Relaxed structures: TaNbN

The amount of S in TaNbN was varied, by putting it in place of one N atom (site 2 of 2) in cells of 27 and 18 atoms. In each cell the atoms and the lattice relaxed.

S substituting for N (site 2 of 2) in TaNbN (Cm), 11.1% S, relaxed in r2SCAN (VASP):
27
Lattice="-2.6831 4.6489 5.0017 -2.6831 -4.6489 5.0017 5.3679 0 5.0014" pbc="T T T"
Ta 1.767 0 3.737
Nb -0.888 -1.525 3.753
Nb -0.888 1.525 3.753
N 0.027 0 4.986
Ta 0.893 -1.55 6.219
Nb -1.785 0 6.202
Ta 0.893 1.55 6.219
Ta -1.726 -2.978 6.304
Nb 3.451 0 6.283
Ta -1.726 2.978 6.304
N -0.003 -3.086 7.496
N -2.675 -1.543 7.498
N 2.668 -1.543 7.499
N -2.675 1.543 7.498
N 2.668 1.543 7.499
N -0.003 3.086 7.496
Nb 1.714 -2.982 8.723
Ta -3.431 0 8.699
Nb 1.714 2.982 8.723
Nb -0.894 -1.546 8.799
Ta 1.788 0 8.782
Nb -0.894 1.546 8.799
S -5.359 0 9.991
N 0.027 0 10.026
Nb -1.763 0 11.249
Ta 0.879 -1.534 11.265
Ta 0.879 1.534 11.265

S substituting for N (site 2 of 2) in TaNbN (Cm), 11.1% S, relaxed in PBEsol (VASP):
27
Lattice="-2.6658 4.6188 4.9713 -2.6658 -4.6188 4.9713 5.3333 0 4.9709" pbc="T T T"
Nb -0.883 -1.518 3.726
Ta 1.758 0 3.713
Nb -0.883 1.518 3.726
N 0.02 0 4.955
Ta 0.886 -1.538 6.186
Nb -1.771 0 6.174
Ta 0.886 1.538 6.186
Ta -1.715 -2.962 6.266
Nb 3.43 0 6.251
Ta -1.715 2.962 6.266
N -0.001 -3.066 7.453
N -2.656 -1.533 7.455
N 2.653 -1.533 7.455
N -2.656 1.533 7.455
N 2.653 1.533 7.455
N -0.001 3.066 7.453
Ta -3.415 0 8.646
Nb 1.707 -2.966 8.663
Nb -0.888 -1.533 8.736
Ta 1.774 0 8.724
Nb -0.888 1.533 8.736
Nb 1.707 2.966 8.663
N 0.02 0 9.963
Ta 0.875 -1.526 11.197
Nb -1.755 0 11.184
Ta 0.875 1.526 11.197
S 0.001 0 14.903

S substituting for N (site 2 of 2) in TaNbN (Cm), 16.7% S, relaxed in r2SCAN (VASP):
18
Lattice="5.3808 0 -0.0007 2.6904 4.6591 -0.0004 0.0002 0 10.0958" pbc="T T T"
Nb 3.477 0 1.335
Ta 6.33 1.662 1.362
Ta 3.64 2.998 1.362
N 2.686 1.551 2.637
N 5.376 3.108 2.636
Ta 1.786 0 3.828
Nb 4.483 1.542 3.845
Nb 7.173 3.117 3.845
N 0.026 0 5.051
Nb 3.598 0 6.247
Ta 6.27 1.55 6.264
Ta 3.58 3.109 6.265
N 2.687 1.554 7.449
N 5.377 3.105 7.449
Ta 1.921 0 8.729
Nb 4.419 1.651 8.754
Nb 7.11 3.008 8.754
S 0.013 0 10.089

S substituting for N (site 2 of 2) in TaNbN (Cm), 16.7% S, relaxed in PBEsol (VASP):
18
Lattice="5.3483 0 -0.0006 2.6742 4.6317 -0.0003 0.0005 0 10.0273" pbc="T T T"
Nb 3.455 0 1.333
Ta 6.294 1.65 1.352
Ta 3.619 2.982 1.352
N 2.672 1.543 2.619
N 5.346 3.089 2.618
Ta 1.774 0 3.798
Nb 4.458 1.531 3.812
Nb 7.132 3.1 3.812
N 0.019 0 5.016
Nb 3.579 0 6.212
Ta 6.232 1.539 6.225
Ta 3.557 3.093 6.226
N 2.673 1.545 7.403
N 5.347 3.087 7.403
Ta 1.908 0 8.671
Nb 4.395 1.642 8.69
Nb 7.069 2.989 8.69
S 0.005 0 10.02
